Relaxed structures: HfZr2SiO8

A uniaxial stress strained HfZr2SiO8 along [100]. Positive strain is tensile. Indices refer to the conventional cell of the ordered crystal (C2/m). The atoms and the rest of the lattice relaxed, so that the only stress is the imposed one.

HfZr2SiO8 (C2/m), relaxed in PBEsol (VASP):
{"group": "C2/m", "cell": {"a": 9.235, "b": 6.219, "c": 4.729, "beta": 90.09}, "sites": [["Hf", "2a", 0, 0, 0], ["O", "4i", 0.1384, 0, 0.6706], ["O", "4i", 0.146, 0.5, 0.7247], ["O", "8j", 0.0936, 0.2809, 0.1783], ["Si", "2b", 0, 0.5, 0], ["Zr", "4f", 0.25, 0.25, 0.5]]}

HfZr2SiO8 (C2/m), relaxed in MS2 (VASP):
{"group": "C2/m", "cell": {"a": 9.236, "b": 6.229, "c": 4.732, "beta": 90.04}, "sites": [["Hf", "2a", 0, 0, 0], ["O", "4i", 0.1381, 0, 0.6708], ["O", "4i", 0.146, 0.5, 0.726], ["O", "8j", 0.0932, 0.2815, 0.178], ["Si", "2b", 0, 0.5, 0], ["Zr", "4f", 0.25, 0.25, 0.5]]}

HfZr2SiO8 (C2/m), -1% uniaxial strain along [100], relaxed in PBEsol (VASP):
{"group": "C2/m", "cell": {"a": 9.143, "b": 6.227, "c": 4.754, "beta": 90.06}, "sites": [["Hf", "2a", 0, 0, 0], ["O", "4i", 0.1374, 0, 0.669], ["O", "4i", 0.1459, 0.5, 0.7243], ["O", "8j", 0.0945, 0.2811, 0.1768], ["Si", "2b", 0, 0.5, 0], ["Zr", "4f", 0.25, 0.25, 0.5]]}

HfZr2SiO8 (C2/m), -1% uniaxial strain along [100], relaxed in MS2 (VASP):
{"group": "C2/m", "cell": {"a": 9.143, "b": 6.237, "c": 4.757, "beta": 90.01}, "sites": [["Hf", "2a", 0, 0, 0], ["O", "4i", 0.1371, 0, 0.6693], ["O", "4i", 0.1459, 0.5, 0.7257], ["O", "8j", 0.094, 0.2817, 0.1766], ["Si", "2b", 0, 0.5, 0], ["Zr", "4f", 0.25, 0.25, 0.5]]}

HfZr2SiO8 (C2/m), -2% uniaxial strain along [100], relaxed in PBEsol (VASP):
{"group": "C2/m", "cell": {"a": 9.05, "b": 6.235, "c": 4.78, "beta": 90.03}, "sites": [["Hf", "2a", 0, 0, 0], ["O", "4i", 0.1364, 0, 0.6676], ["O", "4i", 0.1458, 0.5, 0.7241], ["O", "8j", 0.0953, 0.2813, 0.1755], ["Si", "2b", 0, 0.5, 0], ["Zr", "4f", 0.25, 0.25, 0.5]]}

HfZr2SiO8 (C2/m), -2% uniaxial strain along [100], relaxed in MS2 (VASP):
{"group": "C2/m", "cell": {"a": 9.051, "b": 6.246, "c": 4.783, "beta": 90.02}, "sites": [["Hf", "2a", 0, 0, 0], ["O", "4i", 0.1361, 0, 0.3321], ["O", "4i", 0.1459, 0.5, 0.2744], ["O", "8j", 0.0948, 0.282, 0.8246], ["Si", "2b", 0, 0.5, 0], ["Zr", "4f", 0.25, 0.25, 0.5]]}

HfZr2SiO8 (C2/m), -3% uniaxial strain along [100], relaxed in PBEsol (VASP):
{"group": "C2/m", "cell": {"a": 8.958, "b": 6.243, "c": 4.806, "beta": 90.01}, "sites": [["Hf", "2a", 0, 0, 0], ["O", "4i", 0.1355, 0, 0.6664], ["O", "4i", 0.1459, 0.5, 0.724], ["O", "8j", 0.096, 0.2815, 0.1743], ["Si", "2b", 0, 0.5, 0], ["Zr", "4f", 0.25, 0.25, 0.5]]}

HfZr2SiO8 (C2/m), -3% uniaxial strain along [100], relaxed in MS2 (VASP):
{"group": "C2/m", "cell": {"a": 8.958, "b": 6.254, "c": 4.809, "beta": 90.04}, "sites": [["Hf", "2a", 0, 0, 0], ["O", "4i", 0.1352, 0, 0.3333], ["O", "4i", 0.146, 0.5, 0.2744], ["O", "8j", 0.0955, 0.2822, 0.8258], ["Si", "2b", 0, 0.5, 0], ["Zr", "4f", 0.25, 0.25, 0.5]]}

HfZr2SiO8 (C2/m), -3% uniaxial strain along [100], other dimensions held, relaxed in PBEsol (VASP):
{"group": "C2/m", "cell": {"a": 8.958, "b": 6.219, "c": 4.729, "beta": 90.08}, "sites": [["Hf", "2a", 0, 0, 0], ["O", "4i", 0.1341, 0, 0.6628], ["O", "4i", 0.144, 0.5, 0.7227], ["O", "8j", 0.0969, 0.2815, 0.1731], ["Si", "2b", 0, 0.5, 0], ["Zr", "4f", 0.25, 0.25, 0.5]]}

HfZr2SiO8 (C2/m), -3% uniaxial strain along [100], other dimensions held, relaxed in MS2 (VASP):
{"group": "C2/m", "cell": {"a": 8.958, "b": 6.229, "c": 4.732, "beta": 90.04}, "sites": [["Hf", "2a", 0, 0, 0], ["O", "4i", 0.134, 0, 0.6636], ["O", "4i", 0.1444, 0.5, 0.7246], ["O", "8j", 0.0961, 0.2822, 0.1734], ["Si", "2b", 0, 0.5, 0], ["Zr", "4f", 0.25, 0.25, 0.5]]}
